Relaxed structures: BaY2O4

In BaY2O4, a fraction x of the Ba atoms was replaced by Ca. Every composition used one cell of 14 atoms with 2 of these sites, and the atoms and the lattice relaxed.

BaY2O4 (Fd-3m), relaxed in BEEF-vdW (VASP):
{"group": "Fd-3m", "origin": 2, "cell": {"a": 10.041}, "sites": [["Ba", "8a", 0.125, 0.125, 0.125], ["O", "32e", 0.0204, 0.0204, 0.7296], ["Y", "16d", 0, 0, 0.5]]}

BaY2O4 (Fd-3m), relaxed in LDA (SIESTA):
{"group": "Fd-3m", "origin": 2, "cell": {"a": 9.825}, "sites": [["Ba", "8a", 0.125, 0.125, 0.125], ["O", "32e", 0.0208, 0.0208, 0.7292], ["Y", "16d", 0, 0, 0.5]]}

BaCaY4O8 (F-43m), relaxed in r2SCAN (our DFT code):
{"group": "F-43m", "cell": {"a": 9.787}, "sites": [["Ba", "4b", 0, 0, 0.5], ["Ca", "4c", 0.25, 0.25, 0.25], ["O", "16e", 0.1122, 0.1122, 0.1122], ["O", "16e", 0.1459, 0.1459, 0.6459], ["Y", "16e", 0.1255, 0.1255, 0.8745]]}

BaCaY4O8 (F-43m), relaxed in BEEF-vdW (VASP):
{"group": "F-43m", "cell": {"a": 9.872}, "sites": [["Ba", "4b", 0, 0, 0.5], ["Ca", "4c", 0.25, 0.25, 0.25], ["O", "16e", 0.1121, 0.1121, 0.1121], ["O", "16e", 0.1458, 0.1458, 0.6458], ["Y", "16e", 0.1255, 0.1255, 0.8745]]}

BaCaY4O8 (F-43m), relaxed in r2SCAN+D3(BJ) (our DFT code):
{"group": "F-43m", "cell": {"a": 9.759}, "sites": [["Ba", "4b", 0, 0, 0.5], ["Ca", "4c", 0.25, 0.25, 0.25], ["O", "16e", 0.1124, 0.1124, 0.1124], ["O", "16e", 0.1458, 0.1458, 0.6458], ["Y", "16e", 0.1254, 0.1254, 0.8746]]}

BaCaY4O8 (F-43m), relaxed in LDA (SIESTA):
{"group": "F-43m", "cell": {"a": 9.661}, "sites": [["Ba", "4b", 0, 0, 0.5], ["Ca", "4c", 0.25, 0.25, 0.25], ["O", "16e", 0.1123, 0.1123, 0.1123], ["O", "16e", 0.1462, 0.1462, 0.6462], ["Y", "16e", 0.1254, 0.1254, 0.8746]]}

CaY2O4 (Fd-3m), relaxed in BEEF-vdW (VASP):
{"group": "Fd-3m", "origin": 2, "cell": {"a": 9.686}, "sites": [["Ca", "8a", 0.125, 0.125, 0.125], ["O", "32e", 0.0131, 0.0131, 0.7369], ["Y", "16d", 0, 0, 0.5]]}

CaY2O4 (Fd-3m), relaxed in r2SCAN+D3(BJ) (our DFT code):
{"group": "Fd-3m", "origin": 2, "cell": {"a": 9.572}, "sites": [["Ca", "8a", 0.125, 0.125, 0.125], ["O", "32e", 0.0128, 0.0128, 0.7372], ["Y", "16d", 0, 0, 0.5]]}

CaY2O4 (Fd-3m), relaxed in LDA (SIESTA):
{"group": "Fd-3m", "origin": 2, "cell": {"a": 9.472}, "sites": [["Ca", "8a", 0.125, 0.125, 0.125], ["O", "32e", 0.0129, 0.0129, 0.7371], ["Y", "16d", 0, 0, 0.5]]}
